Relaxed structures: TiPtGe

The amount of Te in TiPtGe was varied, by putting it in place of one Ge atom in cells of 24 and 12 atoms. In each cell the atoms and the lattice relaxed.

Te substituting for Ge in TiPtGe (F-43m), 12.5% Te, spin-polarized, relaxed in r2SCAN (VASP):
{"group": "F-43m", "cell": {"a": 11.994}, "sites": [["Ge", "4c", 0.25, 0.25, 0.25], ["Ge", "24f", 0, 0, 0.2487], ["Pt", "16e", 0.1213, 0.1213, 0.6213], ["Pt", "16e", 0.1249, 0.1249, 0.1249], ["Te", "4d", 0.25, 0.25, 0.75], ["Ti", "4a", 0, 0, 0], ["Ti", "4b", 0, 0, 0.5], ["Ti", "24g", 0.0059, 0.25, 0.25]]}

Te substituting for Ge in TiPtGe (F-43m), 12.5% Te, spin-polarized, relaxed in PBEsol (GPAW) (doubtful):
{"group": "F-43m", "cell": {"a": 11.929}, "sites": [["Ge", "4c", 0.25, 0.25, 0.25], ["Ge", "24f", 0, 0, 0.2486], ["Pt", "16e", 0.1213, 0.1213, 0.6213], ["Pt", "16e", 0.1253, 0.1253, 0.1253], ["Te", "4d", 0.25, 0.25, 0.75], ["Ti", "4a", 0, 0, 0], ["Ti", "4b", 0, 0, 0.5], ["Ti", "24g", 0.0053, 0.25, 0.25]]}

Te substituting for Ge in TiPtGe (F-43m), 12.5% Te, spin-polarized, relaxed in LDA (VASP) (doubtful):
{"group": "F-43m", "cell": {"a": 11.854}, "sites": [["Ge", "4c", 0.25, 0.25, 0.25], ["Ge", "24f", 0, 0, 0.2485], ["Pt", "16e", 0.1211, 0.1211, 0.6211], ["Pt", "16e", 0.1253, 0.1253, 0.1253], ["Te", "4d", 0.25, 0.25, 0.75], ["Ti", "4a", 0, 0, 0], ["Ti", "4b", 0, 0, 0.5], ["Ti", "24g", 0.0052, 0.25, 0.25]]}

Te substituting for Ge in TiPtGe (F-43m), 25% Te, spin-polarized, relaxed in r2SCAN (VASP):
{"group": "P-43m", "cell": {"a": 6.044}, "sites": [["Ge", "3d", 0, 0, 0.5], ["Pt", "4e", 0.2403, 0.2403, 0.2403], ["Te", "1b", 0.5, 0.5, 0.5], ["Ti", "1a", 0, 0, 0], ["Ti", "3c", 0, 0.5, 0.5]]}

Te substituting for Ge in TiPtGe (F-43m), 25% Te, spin-polarized, relaxed in PBEsol (GPAW):
{"group": "P-43m", "cell": {"a": 6.006}, "sites": [["Ge", "3d", 0, 0, 0.5], ["Pt", "4e", 0.2413, 0.2413, 0.2413], ["Te", "1b", 0.5, 0.5, 0.5], ["Ti", "1a", 0, 0, 0], ["Ti", "3c", 0, 0.5, 0.5]]}

Te substituting for Ge in TiPtGe (F-43m), 25% Te, spin-polarized, relaxed in LDA (VASP) (doubtful):
{"group": "P-43m", "cell": {"a": 5.969}, "sites": [["Ge", "3d", 0, 0, 0.5], ["Pt", "4e", 0.241, 0.241, 0.241], ["Te", "1b", 0.5, 0.5, 0.5], ["Ti", "1a", 0, 0, 0], ["Ti", "3c", 0, 0.5, 0.5]]}
